Relaxed structures: Cd5HgS2Se4

One point defect at a time was put into Cd5HgS2Se4: S vacancy (next to 1 Cd and 3 Hg); S vacancy (next to 4 Cd). The perfect cell has 36 atoms. Its lattice was held, and the atoms relaxed.

A neutral S vacancy (next to 1 Cd and 3 Hg) in Cd5HgS2Se4 (P3m1), 36-atom cell, relaxed in PBE (VASP):
35
Lattice="0 7.5031 0 -6.4979 -3.7516 0 0 0 21.2118" pbc="T T T"
Se -0.217 2.626 2.626
Se -2.348 -1.178 2.706
Se -4.486 2.622 2.706
Cd -4.571 -2.363 3.571
Cd -2.339 1.318 3.644
Cd -0.145 5.118 3.644
S -2.167 1.458 6.183
S -0.181 4.899 6.183
Hg -5.327 -1.927 6.374
Hg -1.632 -0.778 7.108
Hg -4.474 1.802 7.108
Se -6.401 -1.306 9.335
Se -4.245 2.443 9.7
Se -2.072 6.206 9.7
Cd -4.38 -2.474 10.516
Cd -6.403 1.071 10.535
Cd -1.963 1.258 10.535
Se -6.476 1.211 13.24
Se -2.121 1.251 13.24
Se -4.319 4.994 13.223
Cd -4.312 2.487 14.148
Cd -2.144 6.242 14.148
Cd -6.47 -1.267 14.229
Se -2.215 -1.222 16.861
Se -4.381 2.529 16.861
Se -0.05 2.53 16.921
Cd -4.371 -2.479 17.82
Cd -2.234 1.271 17.825
Cd -0.052 5.05 17.825
S -4.43 -2.444 20.411
S -2.282 1.302 20.418
S -0.102 5.077 20.418
Cd -0.108 2.563 21.141
Cd -2.277 -1.194 21.198
Cd -4.436 2.569 21.198

A neutral S vacancy (next to 4 Cd) in Cd5HgS2Se4 (P3m1), 36-atom cell, relaxed in PBE (VASP):
35
Lattice="0 7.5031 0 -6.4979 -3.7516 0 0 0 21.2118" pbc="T T T"
Cd -4.38 1.939 0.063
Cd -0.52 2.756 0.063
Se -2.276 -1.303 2.36
Se -4.427 2.47 2.642
Se -0.083 2.45 2.642
Cd -4.317 -2.482 3.547
Cd -2.265 1.119 3.517
Cd -0.172 4.998 3.517
S -4.365 -2.509 6.112
S -2.21 1.211 6.091
S -0.066 4.999 6.091
Hg -4.375 2.472 6.914
Hg -0.056 2.494 6.914
Hg -2.207 -1.264 7.013
Se -6.485 -1.219 9.633
Se -4.308 2.513 9.633
Se -2.13 -1.219 9.705
Cd -4.324 -2.486 10.572
Cd -6.447 1.264 10.643
Cd -2.139 1.304 10.643
Se -4.255 -2.446 13.255
Se -6.383 1.291 13.337
Se -2.083 1.346 13.337
Cd -2.086 -1.194 14.193
Cd -6.372 -1.216 14.321
Cd -4.248 2.609 14.321
Se -2.082 -1.191 16.863
Se -6.254 -1.26 17.021
Se -4.227 2.733 17.021
Cd -6.381 1.306 17.705
Cd -2.069 1.34 17.705
Cd -4.081 -2.345 18.38
S -2.199 1.156 20.321
S -0.108 5.037 20.321
Cd -2.72 -1.56 20.752
